Relaxed structures: CsPbBr3

Films of CsPbBr3 with (100) faces were cut to different thicknesses. Each has the bulk's composition, and bare surfaces. Indices refer to the conventional cell of the ordered crystal (I4/mcm). The in-plane lattice was held at the bulk's, and all atoms relaxed.

CsPbBr3 (I4/mcm), relaxed in LDA (GPAW):
{"group": "I4/mcm", "cell": {"a": 7.931, "c": 11.761}, "sites": [["Br", "4a", 0, 0, 0.25], ["Br", "8h", 0.1782, 0.3218, 0.5], ["Cs", "4b", 0, 0.5, 0.25], ["Pb", "4c", 0, 0, 0]]}

The (100) surface of CsPbBr3 (I4/mcm), 4.0 Å film, relaxed in LDA (GPAW):
10
Lattice="7.9313 0 0 0 11.7595 0 0 0 15.8084" pbc="T T F"
Br 1.437 0 6.645
Br 6.495 5.88 6.645
Pb 3.966 0 7.904
Cs 0 2.94 7.904
Br 3.966 2.94 7.904
Pb 3.966 5.88 7.904
Cs 0 8.82 7.904
Br 3.966 8.82 7.904
Br 6.495 0 9.164
Br 1.437 5.88 9.164

The (100) surface of CsPbBr3 (I4/mcm), 7.9 Å film, relaxed in LDA (GPAW):
20
Lattice="7.9313 0 0 0 11.7595 0 0 0 19.773" pbc="T T F"
Br 1.178 0 6.561
Br 6.754 5.88 6.561
Pb 3.627 0 7.795
Pb 4.304 5.88 7.795
Br 3.966 2.94 8.023
Br 3.966 8.82 8.023
Cs 0 2.94 8.206
Cs 0 8.82 8.206
Br 6.296 0 9.542
Br 1.635 5.88 9.542
Br 2.331 0 10.231
Br 5.601 5.88 10.231
Cs 3.966 2.94 11.567
Cs 3.966 8.82 11.567
Br 0 2.94 11.75
Br 0 8.82 11.75
Pb 7.593 0 11.978
Pb 0.338 5.88 11.978
Br 5.143 0 13.212
Br 2.788 5.88 13.212

The (100) surface of CsPbBr3 (I4/mcm), 11.9 Å film, relaxed in LDA (GPAW):
30
Lattice="7.9313 0 0 0 11.7595 0 0 0 23.7376" pbc="T T F"
Br 1.185 0 6.676
Br 6.746 5.88 6.676
Pb 3.713 0 7.806
Pb 4.218 5.88 7.806
Cs 0 2.94 8.246
Br 3.966 2.94 8.185
Cs 0 8.82 8.246
Br 3.966 8.82 8.185
Br 6.268 0 9.496
Br 1.663 5.88 9.496
Br 2.534 0 10.348
Br 5.397 5.88 10.348
Pb 0 0 11.869
Br 0 2.94 11.869
Cs 3.966 2.94 11.869
Pb 0 5.88 11.869
Br 0 8.82 11.869
Cs 3.966 8.82 11.869
Br 5.397 0 13.39
Br 2.534 5.88 13.39
Br 1.663 0 14.241
Br 6.268 5.88 14.241
Cs 0 2.94 15.492
Cs 0 8.82 15.492
Br 3.966 2.94 15.553
Br 3.966 8.82 15.553
Pb 4.218 0 15.932
Pb 3.713 5.88 15.932
Br 6.746 0 17.062
Br 1.185 5.88 17.062

The (100) surface of CsPbBr3 (I4/mcm), 15.9 Å film, relaxed in LDA (GPAW):
40
Lattice="7.9313 0 0 0 11.7595 0 0 0 27.7021" pbc="T T F"
Br 1.159 0 6.663
Br 6.772 5.88 6.663
Pb 3.686 0 7.778
Pb 4.245 5.88 7.778
Br 3.966 2.94 8.153
Br 3.966 8.82 8.153
Cs 0 2.94 8.281
Cs 0 8.82 8.281
Br 6.262 0 9.466
Br 1.67 5.88 9.466
Br 2.499 0 10.304
Br 5.432 5.88 10.304
Pb 7.844 0 11.845
Cs 3.966 2.94 11.799
Pb 0.087 5.88 11.845
Cs 3.966 8.82 11.799
Br 0 2.94 11.965
Br 0 8.82 11.965
Br 5.372 0 13.291
Br 2.559 5.88 13.291
Br 1.407 0 14.411
Br 6.525 5.88 14.411
Br 3.966 2.94 15.737
Br 3.966 8.82 15.737
Pb 3.879 0 15.857
Cs 0 2.94 15.904
Pb 4.053 5.88 15.857
Cs 0 8.82 15.904
Br 6.465 0 17.398
Br 1.467 5.88 17.398
Br 2.296 0 18.236
Br 5.635 5.88 18.236
Cs 3.966 2.94 19.421
Cs 3.966 8.82 19.421
Br 0 2.94 19.549
Br 0 8.82 19.549
Pb 7.652 0 19.924
Pb 0.28 5.88 19.924
Br 5.125 0 21.039
Br 2.807 5.88 21.039
